Orthorhombic Zr2VCo3Si3 from first principles

Zr2VCo3Si3 was modelled from Zr2VRu3Si3 (Amm2; itself made from ZrRuSi by substitution) by replacing Ru by Co.

VASP relaxed the cell in PBE, with PBE PAW potentials (Si, V_sv, Co, Zr_sv), a 500 eV cutoff, Gaussian smearing of 0.1 eV. A copy was also relaxed with the machine-learned potential PET-OMat-S.

Computing times, on virtual CPUs of a shared server
Method | k-points | One run
PBE (VASP) | 8×5×5 | 1.9 min on 2 CPUs
revTPSS (VASP) | 8×5×5 | 6.5 min on 4 CPUs
PET-OMat-S | n/a | under 1 s on 1 CPU
One run is the wall time to compute the 9-atom cell from scratch, at fixed geometry with those k-points, plus any analysis of its bands, orbitals and charges, which differs between methods.

The density of states is a broadened average over interpolated bands, and can be 20% or more from the value at the Fermi level itself. The properties listed below are for a state with no moment on Co.

data_Zr2VCo3Si3
_symmetry_space_group_name_H-M 'Amm2'
_symmetry_Int_Tables_number 38
_cell_length_a 3.774
_cell_length_b 10.385
_cell_length_c 6.357
_cell_angle_alpha 90
_cell_angle_beta 90
_cell_angle_gamma 90
loop_
_atom_site_label
_atom_site_fract_x
_atom_site_fract_y
_atom_site_fract_z
Si1 0.5 0 0.0352
Si2 0 0.1529 0.4898
V1 0.5 0 0.4214
Zr1 0.5 0.2921 0.2795
Co1 0 0 0.7699
Co2 0 0.1235 0.1175

Property | PBE | PET-OMat-S
Formation energy (eV/atom) | −0.723 | −0.708
Volume per atom (Å³) | 13.84 | 13.90
Bulk modulus (GPa) | n/a | 170
Density of states at E_F (states/eV per atom) | 0.79 | n/a

It has no band gap in PBE, and the states at the Fermi level are mainly Co d and V d.

At 0 K, PET-OMat-S finds no imaginary vibration in a supercell of 72 atoms.